Crystal record: SrAgMnAs2 (I-4m2)

SrAgMnAs2 was built from SrCuMnAs2 (I-4m2; itself made from BaCu2As2 by substitution) by replacing Cu by Ag.

We optimised the atoms and lattice with plane-wave r2SCAN in VASP, keeping the symmetry. For comparison we relaxed it with PBEsol (GPAW) and the machine-learned potential SevenNet-0.

Computing times, on virtual CPUs of a shared Intel Xeon server
Method | k-points | One run
r2SCAN (VASP) | 10×10×10 | not given
PBEsol (GPAW) | 10×10×10 | 2.9 min on 8 CPUs
LAK (VASP) | 10×10×10 | not given
SevenNet-0 | n/a | under 1 s on 1 CPU
One run is the wall time to compute the 5-atom cell from scratch, at fixed geometry with those k-points, plus any analysis of its bands, orbitals and charges, which differs between methods.

r2SCAN tends to overstate a metal's moments. The formation energy's elemental references include antiferromagnetic fcc Mn. The density of states is a broadened average over interpolated bands, and can be 20% or more from the value at the Fermi level itself. The spins were started parallel, and another order may lie lower.

The crystal is tetragonal, I-4m2 (No. 119), with a = 4.202 Å, c = 12.593 Å. Its sites are Mn 2c (0, 1/2, 1/4); Ag 2d (1/2, 0, 1/4); As 4e (0, 0, 0.3739); Sr 2a (0, 0, 0).

At 0 K, SevenNet-0 finds no imaginary vibration in a supercell of 20 atoms.

Property | r2SCAN | PBEsol | SevenNet-0
Formation energy (eV/atom) | −0.687 | −0.449 | −0.488
Spin moment per atom (μB) | 0.80 | 0.79 | n/a
Volume per atom (Å³) | 22.24 | 20.96 | 22.82
Bulk modulus (GPa) | n/a | n/a | 56
Density of states at E_F (states/eV per atom) | 0.26 | 0.28 | n/a

It has no band gap in r2SCAN, and the states at the Fermi level are mainly As p and Mn d.